Sc3Ti2NbAg3 (Fmm2)

Sc3Ti2NbAg3 was modelled from ScNbAg (I4mm; itself made from Zr2Ag by substitution) by replacing 66.7% of the Nb by Ti in an ordered pattern.

Method
We optimised the atoms and lattice with plane-wave PBE in VASP, keeping the symmetry. For comparison we relaxed it with the machine-learned potential PET-OMAD-S.

Computing times, on virtual CPUs of a shared server
Method | k-points | One run
PBE (VASP) | 10×10×10 | 3.5 min on 8 CPUs
PET-OMAD-S | n/a | under 1 s on 1 CPU
One run is the wall time to compute the 9-atom cell from scratch, at fixed geometry with those k-points, plus any analysis of its bands, orbitals and charges, which differs between methods.

The density of states is a broadened average over interpolated bands, and can be 20% or more from the value at the Fermi level itself.

Properties
Formation energy (eV/atom): PBE gives −0.033, PET-OMAD-S gives −0.050
Volume per atom (Å³): PBE gives 19.40, PET-OMAD-S gives 18.52
Bulk modulus (GPa): PET-OMAD-S gives 92
Density of states within 0.4 eV of E_F (states/eV per atom): PBE gives 0.87

It has no band gap in PBE, and the states at the Fermi level are mainly Ti d and Sc d.

Stability
At 0 K, PET-OMAD-S finds no imaginary vibration in a supercell of 72 atoms. Its PBE energy of mixing from ScNbAg and ScTiAg in the I4mm structure is −15 meV/atom.

Structure
The crystal is orthorhombic (Fmm2). Its primitive cell in JSON:
{"lattice_angstrom": [[-3.0819, 3.0819, 0.0], [3.0771, 6.1591, 0.0], [1.541, -1.541, -6.1334]], "species": ["Sc", "Sc", "Sc", "Ti", "Ti", "Nb", "Ag", "Ag", "Ag"], "fractional": [[0.9985, 0.6667, 0.6636], [0.3288, 0.0018, 0.6594], [0.6639, 0.3316, 0.6594], [0.9944, 0.338, 0.3269], [0.6658, 0.9953, 0.3269], [0.3328, 0.6667, 0.3322], [0.6699, 0.6667, 0.0066], [0.0049, 0.0027, 0.0125], [0.3409, 0.3306, 0.0125]]}